Relaxed structures: HfIrIn

Films of HfIrIn with (10-10) faces were cut to different thicknesses. Each has the bulk's composition, and bare surfaces. Indices refer to the conventional cell of the ordered crystal (P-62m). The in-plane lattice was held at the bulk's, and all atoms relaxed.

HfIrIn (P-62m), relaxed in r2SCAN+SOC:
{"group": "P-62m", "cell": {"a": 7.682, "c": 3.249}, "sites": [["Hf", "3f", 0, 0.613, 0], ["In", "3g", 0, 0.2814, 0.5], ["Ir", "1a", 0, 0, 0], ["Ir", "2d", "1/3", "2/3", 0.5]]}

The (10-10) surface of HfIrIn (P-62m), 8.8 Å film, relaxed in r2SCAN:
12
Lattice="3.2459 0 0 0 7.6896 0 0 0 19.6316" pbc="T T F"
In 1.623 6.074 5.879
Ir 0 3.998 6.685
Hf 0 0.749 6.79
In 1.623 2.711 8.4
Ir 1.623 7.63 8.696
Hf 0 5.353 8.821
Hf 0 1.508 10.811
Ir 1.623 3.785 10.935
In 1.623 6.555 11.231
Hf 0 4.594 12.842
Ir 0 0.153 12.946
In 1.623 2.229 13.752

The (10-10) surface of HfIrIn (P-62m), 8.8 Å film, relaxed in PBEsol:
12
Lattice="3.2122 0 0 0 7.6575 0 0 0 19.6316" pbc="T T F"
In 1.606 6.049 5.935
Ir 0 3.938 6.694
Hf 0 0.797 6.775
In 1.606 2.699 8.442
Ir 1.606 7.61 8.684
Hf 0 5.309 8.83
Hf 0 1.48 10.801
Ir 1.606 3.782 10.947
In 1.606 6.528 11.19
Ir 0 0.11 12.938
Hf 0 4.626 12.856
In 1.606 2.22 13.696

The (10-10) surface of HfIrIn (P-62m), 8.8 Å film, relaxed in r2SCAN+SOC:
12
Lattice="3.2502 0 0 0 7.6815 0 0 0 19.6316" pbc="T T F"
In 1.625 6.067 5.896
Ir 0 3.984 6.682
Hf 0 0.756 6.791
In 1.625 2.709 8.402
Ir 1.625 7.626 8.699
Hf 0 5.344 8.828
Hf 0 1.503 10.804
Ir 1.625 3.786 10.932
In 1.625 6.55 11.229
Hf 0 4.597 12.841
Ir 0 0.143 12.95
In 1.625 2.226 13.736

The (10-10) surface of HfIrIn (P-62m), 15.5 Å film, relaxed in r2SCAN:
21
Lattice="3.2459 0 0 0 7.6896 0 0 0 26.2632" pbc="T T F"
In 1.623 6.092 5.899
Ir 0 4.014 6.684
Hf 0 0.788 6.765
In 1.623 2.749 8.379
Ir 1.623 7.663 8.681
Hf 0 5.331 8.881
Hf 0 1.477 10.607
Ir 1.623 3.804 10.915
In 1.623 6.551 11.238
In 1.623 2.154 13.132
Hf 0 4.703 13.132
Ir 0 7.678 13.132
In 1.623 6.551 15.025
Ir 1.623 3.804 15.348
Hf 0 1.477 15.656
Hf 0 5.331 17.382
Ir 1.623 7.663 17.582
In 1.623 2.749 17.884
Hf 0 0.788 19.498
Ir 0 4.014 19.58
In 1.623 6.092 20.364

The (10-10) surface of HfIrIn (P-62m), 15.5 Å film, relaxed in PBEsol:
21
Lattice="3.2122 0 0 0 7.6575 0 0 0 26.2632" pbc="T T F"
In 1.606 6.064 5.975
Ir 0 3.955 6.705
Hf 0 0.835 6.774
In 1.606 2.734 8.432
Ir 1.606 7.632 8.686
Hf 0 5.293 8.909
Hf 0 1.458 10.626
Ir 1.606 3.801 10.929
In 1.606 6.527 11.235
In 1.606 2.155 13.132
Hf 0 4.695 13.132
Ir 0 7.644 13.132
In 1.606 6.527 15.029
Ir 1.606 3.801 15.334
Hf 0 1.458 15.637
Hf 0 5.293 17.354
Ir 1.606 7.632 17.577
In 1.606 2.734 17.832
Hf 0 0.835 19.489
Ir 0 3.955 19.558
In 1.606 6.064 20.288

The (10-10) surface of HfIrIn (P-62m), 15.5 Å film, relaxed in r2SCAN+SOC:
21
Lattice="3.2502 0 0 0 7.6815 0 0 0 26.2632" pbc="T T F"
In 1.625 6.085 5.912
Ir 0 4.002 6.681
Hf 0 0.788 6.772
In 1.625 2.749 8.382
Ir 1.625 7.656 8.69
Hf 0 5.325 8.885
Hf 0 1.475 10.609
Ir 1.625 3.802 10.917
In 1.625 6.546 11.241
In 1.625 2.151 13.132
Hf 0 4.701 13.132
Ir 0 7.669 13.132
In 1.625 6.546 15.022
Ir 1.625 3.802 15.347
Hf 0 1.475 15.654
Hf 0 5.325 17.378
Ir 1.625 7.656 17.573
In 1.625 2.749 17.881
Hf 0 0.788 19.492
Ir 0 4.002 19.583
In 1.625 6.085 20.352

The (10-10) surface of HfIrIn (P-62m), 22.1 Å film, relaxed in r2SCAN:
30
Lattice="3.2459 0 0 0 7.6896 0 0 0 32.8948" pbc="T T F"
In 1.623 6.09 5.881
Hf 0 0.791 6.742
Ir 0 4.003 6.663
In 1.623 2.746 8.368
Ir 1.623 7.661 8.655
Hf 0 5.33 8.851
Hf 0 1.484 10.609
Ir 1.623 3.799 10.909
In 1.623 6.545 11.2
Hf 0 4.705 13.108
Ir 0 7.682 13.069
In 1.623 2.156 13.16
In 1.623 6.624 14.968
Ir 1.623 3.855 15.347
Hf 0 1.492 15.73
Hf 0 5.337 17.165
Ir 1.623 0.01 17.548
In 1.623 2.779 17.927
In 1.623 6 19.735
Hf 0 0.861 19.787
Ir 0 3.838 19.825
In 1.623 2.7 21.695
Ir 1.623 7.643 21.986
Hf 0 5.329 22.286
Hf 0 1.485 24.044
Ir 1.623 3.816 24.24
In 1.623 6.591 24.527
Ir 0 0.159 26.232
Hf 0 4.636 26.153
In 1.623 2.245 27.013

The (10-10) surface of HfIrIn (P-62m), 22.1 Å film, relaxed in PBEsol:
30
Lattice="3.2122 0 0 0 7.6575 0 0 0 32.8948" pbc="T T F"
In 1.606 6.063 5.971
Ir 0 3.951 6.703
Hf 0 0.835 6.771
In 1.606 2.731 8.435
Ir 1.606 7.63 8.68
Hf 0 5.292 8.896
Hf 0 1.463 10.64
Ir 1.606 3.795 10.939
In 1.606 6.519 11.217
Hf 0 4.696 13.128
Ir 0 7.65 13.088
In 1.606 2.157 13.169
In 1.606 6.59 14.985
Ir 1.606 3.838 15.352
Hf 0 1.481 15.721
Hf 0 5.31 17.173
Ir 1.606 0.009 17.543
In 1.606 2.761 17.91
In 1.606 5.986 19.725
Hf 0 0.867 19.766
Ir 0 3.822 19.807
In 1.606 2.69 21.678
Ir 1.606 7.623 21.956
Hf 0 5.292 22.255
Hf 0 1.463 23.998
Ir 1.606 3.801 24.215
In 1.606 6.56 24.46
Hf 0 4.663 26.124
Ir 0 0.122 26.192
In 1.606 2.234 26.924

The (10-10) surface of HfIrIn (P-62m), 22.1 Å film, relaxed in r2SCAN+SOC:
30
Lattice="3.2502 0 0 0 7.6815 0 0 0 32.8948" pbc="T T F"
In 1.625 6.086 5.898
Ir 0 3.998 6.667
Hf 0 0.793 6.756
In 1.625 2.748 8.376
Ir 1.625 7.656 8.671
Hf 0 5.328 8.861
Hf 0 1.483 10.614
Ir 1.625 3.799 10.915
In 1.625 6.543 11.212
Hf 0 4.703 13.111
Ir 0 7.673 13.085
In 1.625 2.153 13.158
In 1.625 6.606 14.974
Ir 1.625 3.844 15.348
Hf 0 1.481 15.722
Hf 0 5.322 17.173
Ir 1.625 0.003 17.547
In 1.625 2.766 17.92
In 1.625 5.994 19.737
Hf 0 0.862 19.784
Ir 0 3.832 19.81
In 1.625 2.702 21.683
Ir 1.625 7.64 21.979
Hf 0 5.324 22.281
Hf 0 1.488 24.033
Ir 1.625 3.815 24.224
In 1.625 6.589 24.519
Hf 0 4.633 26.139
Ir 0 0.157 26.227
In 1.625 2.245 26.997
